Relaxed structures: Rb2Hf2O5

One point defect at a time was put into Rb2Hf2O5: O vacancy (4-fold site); O vacancy (6-fold site); Rb vacancy (8-fold site). The perfect cell has 36 atoms. Its lattice was held, and the atoms relaxed.

Rb2Hf2O5 (P4/mmm), relaxed in PBE (Quantum ESPRESSO):
{"group": "P4/mmm", "cell": {"a": 4.077, "c": 9.154}, "sites": [["Hf", "2h", 0.5, 0.5, 0.2805], ["O", "1d", 0.5, 0.5, 0.5], ["O", "4i", 0, 0.5, 0.2362], ["Rb", "1a", 0, 0, 0], ["Rb", "1b", 0, 0, 0.5]]}

A neutral O vacancy (4-fold site) in Rb2Hf2O5 (P4/mmm), 36-atom cell, relaxed in PBE (Quantum ESPRESSO):
{"group": "Imm2", "cell": {"a": 8.153, "b": 8.153, "c": 18.308}, "sites": [["Hf", "4c", 0.2369, 0.5, 0.6378], ["Hf", "4c", 0.2491, 0.5, 0.1428], ["Hf", "4c", 0.2496, 0, 0.3573], ["Hf", "4c", 0.2497, 0.5, 0.3623], ["O", "2a", 0, 0, 0.3785], ["O", "2a", 0, 0, 0.62], ["O", "2a", 0, 0, 0.8798], ["O", "2b", 0, 0.5, 0.1203], ["O", "2b", 0, 0.5, 0.3841], ["O", "2b", 0, 0.5, 0.6085], ["O", "2b", 0, 0.5, 0.8757], ["O", "4c", 0.2482, 0, 0.2471], ["O", "4c", 0.2486, 0.5, 0.2521], ["O", "8e", 0.2457, 0.2484, 0.1224], ["O", "8e", 0.2498, 0.2483, 0.3813], ["Rb", "4d", 0, 0.2442, 0.4968], ["Rb", "4d", 0, 0.2463, 0.7539], ["Rb", "4d", 0, 0.2517, 0.2518], ["Rb", "4d", 0, 0.2565, 0.9979]]}

A neutral O vacancy (6-fold site) in Rb2Hf2O5 (P4/mmm), 36-atom cell, relaxed in PBE (Quantum ESPRESSO):
{"group": "I4/mmm", "cell": {"a": 8.153, "c": 18.308}, "sites": [["Hf", "4e", 0, 0, 0.1102], ["Hf", "4e", 0, 0, 0.3891], ["Hf", "8g", 0, 0.5, 0.1091], ["O", "2a", 0, 0, 0], ["O", "4c", 0, 0.5, 0], ["O", "16n", 0, 0.2494, 0.3714], ["O", "16n", 0, 0.2503, 0.1324], ["Rb", "8f", 0.25, 0.25, 0.25], ["Rb", "8h", 0.2494, 0.2494, 0]]}

A neutral Rb vacancy (8-fold site) in Rb2Hf2O5 (P4/mmm), 36-atom cell, spin-polarized, relaxed in PBE (Quantum ESPRESSO):
{"group": "I4/mmm", "cell": {"a": 8.153, "c": 18.308}, "sites": [["Hf", "16m", 0.2487, 0.2487, 0.1404], ["O", "8f", 0.25, 0.25, 0.25], ["O", "16n", 0, 0.2494, 0.3828], ["O", "16n", 0, 0.2529, 0.1225], ["Rb", "2b", 0, 0, 0.5], ["Rb", "4c", 0, 0.5, 0], ["Rb", "4d", 0, 0.5, 0.25], ["Rb", "4e", 0, 0, 0.2502]]}
